Crystal record: Ga2AlB2As5 (Imm2)

Ga2AlB2As5 was derived from Ga2AlB2As5 (Cm; itself made from GaAs by substitution) by rearranging the Al and Ga atoms into a pattern of space group Imm2.

Method
r2SCAN: meta-GGA DFT (VASP), gave the structure
HSE06: hybrid DFT (VASP), at the r2SCAN geometry
PBEsol: plane-wave DFT (VASP), relaxed for itself

Computing times, on virtual CPUs of a shared Intel Xeon server
Method | k-points | One run
r2SCAN (VASP) | 8×8×8 | not given
r2SCAN (GPAW) | 8×8×8 | 9 min on 8 CPUs
PBEsol (VASP) | 8×8×8 | not given
TASK (GPAW) | 8×8×8 | 8.9 min on 4 CPUs
HSE06 (VASP) | 5×5×5 | not given
One run is the wall time to compute the 10-atom cell from scratch, at fixed geometry with those k-points, plus any analysis of its bands, orbitals and charges, which differs between methods.

Structure
The crystal is orthorhombic (Imm2). Its primitive cell in POSCAR format:
Ga2AlB2As5
1.0
0 0 3.7396
0 -5.2787 0
9.5456 2.6394 -1.8698
B Ga Al As
2 2 1 5
Direct
0.8082 0.7937 0.6164
0.3928 0.3783 0.7857
0.2123 0.2122 0.4247
0.9887 0.9885 0.9774
0.6005 0.6082 0.201
0.4872 0.2708 0.9744
0.1005 0.8855 0.201
0.7138 0.4974 0.4276
0.3123 0.023 0.6247
0.8887 0.5993 0.7774

Al has 4 As at 2.37 to 2.47 Å; Ga has 4 As at 2.40 to 2.44 Å; B has 4 As at 2.09 to 2.22 Å.

Stability
At 0 K, the machine-learned potential MACE-MPA-0 finds no imaginary vibration in a supercell of 80 atoms.

Properties
Band gap (eV): r2SCAN gives 0.78, HSE06 gives 1.15, PBEsol gives 0.30
Formation energy (eV/atom): r2SCAN gives −0.210, PBEsol gives −0.092
Volume per atom (Å³): r2SCAN gives 18.84, PBEsol gives 18.71
Harmonic-mean electron mass (m_e): r2SCAN gives 0.354, PBEsol gives 0.327
Harmonic-mean hole mass (m_e): r2SCAN gives 0.20, PBEsol gives 0.19

In r2SCAN the valence edge is mainly As p.